Crystal record: TiTa3Si2 (Fmm2)

This crystal was derived from HfTa3Si2 (Fmm2) by replacing Hf by Ti.

How was it computed?
We optimised the atoms and lattice with plane-wave r2SCAN, keeping the symmetry. For comparison we relaxed it with the hybrid HSE06.

Computing times, on virtual CPUs of a shared Intel Xeon server
Method | k-points | One run
r2SCAN | 9×9×9 | 89 s on 1 CPU
r2SCAN+SOC | 9×9×9 | 2.6 min on 2 CPUs
HSE06 | 7×7×7 | 1.9 min on 4 CPUs
PBEsol+DMFT (w2dynamics) | 8×8×8 | not given
One run is the wall time to compute the 6-atom cell from scratch, at fixed geometry with those k-points, plus any analysis of its bands, orbitals and charges, which differs between methods. DMFT's k-points and times are for primitive cells, which can have fewer atoms, and one run covers its bands and all the iterations of its loop.

In a related crystal, the Drude plasma energy (mean over directions) still moved with a finer grid through the Fermi surface. The plasma energy is the unscreened one, from the bands' slopes on the Fermi surface, which was sampled on a fine grid of its own, and not on the k-mesh. It is not the plasmon's energy, which is shifted by transitions between bands. Among metals that have been measured, Drude fits to optical data mostly come within 10% of such values for simple and noble metals. They are up to about 40% lower for transition metals and their compounds, and lower still for strongly correlated ones. The mean over directions is a root mean square. Spin-orbit coupling can matter with Ta: in tests on metals with 5d elements, it lowered the plasma energy by 5% typically and 17% at most. The resistivity is only the part that phonons cause in a perfect, ordered crystal, by the Boltzmann equation with harmonic phonons and no thermal expansion. In tests, half of 74 compounds measured 1.1 to 2 times r2SCAN's value, or 1.2 to 2.1 times PBEsol's, in part from their defects. A quarter measured more, carbides often several times as much, and a few about a third less than was computed. Spin-orbit coupling is left out, and can matter with Ta: in tests with Ta, W, Re, Ir and Pt, leaving it out put the resistivity 4 to 36% low. The mean over directions is the inverse of the mean conductivity, and is near a polycrystal's value. HSE06 tends to make a metal's bands too wide and its moments too large, so a GGA is often nearer to measurement.

Where are the atoms?
data_TiTa3Si2
_symmetry_space_group_name_H-M 'Fmm2'
_symmetry_Int_Tables_number 42
_cell_length_a 5.016
_cell_length_b 8.726
_cell_length_c 8.683
_cell_angle_alpha 90
_cell_angle_beta 90
_cell_angle_gamma 90
loop_
_atom_site_label
_atom_site_fract_x
_atom_site_fract_y
_atom_site_fract_z
Si1 0.25 0.25 0.4107
Ti1 0 0 0.9949
Ta1 0 0 0.3197
Ta2 0 0.3397 0.1599

What is known of its stability?
At 0 K, r2SCAN finds no imaginary vibration in a supercell of 48 atoms.

What does the calculation predict?
Method | Formation energy (eV/atom) | Volume per atom (Å³) | Resistivity from phonons at 300 K (mean over directions), in μΩ cm | Drude plasma energy (mean over directions), in eV
r2SCAN | −0.653 | 15.83 | 34.7 | 3.78
HSE06 | −0.707 | 15.79 | n/a | n/a

It has no band gap in r2SCAN, and the states at the Fermi level are mainly Ta d and Ti d. It has none in HSE06 either. Dynamical mean-field theory (PBEsol+DMFT in w2dynamics; U = 3.7 eV and J = 0.57 eV on Ti d) describes the paramagnet at 600 K. Such results depend on U and J. The paramagnet is a Fermi liquid. It has a mass enhancement of 1.0 and no large unscreened d moment.